Relaxed structures: Ti5Si

The crystal structure of Ti5Si at 5 GPa was changed from R32 to Cmmm or P-62m. The composition was held, and the atoms and the lattice relaxed at 5 GPa within each structure's symmetry.

Ti5Si (Cmmm), at 5 GPa, relaxed in r2SCAN (VASP):
{"group": "Cmmm", "cell": {"a": 3.857, "b": 12.778, "c": 3.788}, "sites": [["Si", "2c", 0, 0.5, 0.5], ["Ti", "2a", 0, 0, 0], ["Ti", "4i", 0, 0.3416, 0], ["Ti", "4j", 0, 0.1664, 0.5]]}

Ti5Si (Cmmm), at 5 GPa, relaxed in PBEsol (GPAW):
{"group": "Cmmm", "cell": {"a": 3.878, "b": 11.987, "c": 3.881}, "sites": [["Si", "2c", 0, 0.5, 0.5], ["Ti", "2a", 0, 0, 0], ["Ti", "4i", 0, 0.3379, 0], ["Ti", "4j", 0, 0.1603, 0.5]]}

Ti5Si (P-62m), at 5 GPa, relaxed in r2SCAN (VASP):
{"group": "P-62m", "cell": {"a": 4.923, "c": 4.459}, "sites": [["Si", "1a", 0, 0, 0], ["Ti", "2c", "1/3", "2/3", 0], ["Ti", "3g", 0, 0.3098, 0.5]]}

Ti5Si (P-62m), at 5 GPa, relaxed in PBEsol (GPAW):
{"group": "P-62m", "cell": {"a": 4.873, "c": 4.428}, "sites": [["Si", "1a", 0, 0, 0], ["Ti", "2c", "1/3", "2/3", 0], ["Ti", "3g", 0, 0.3118, 0.5]]}
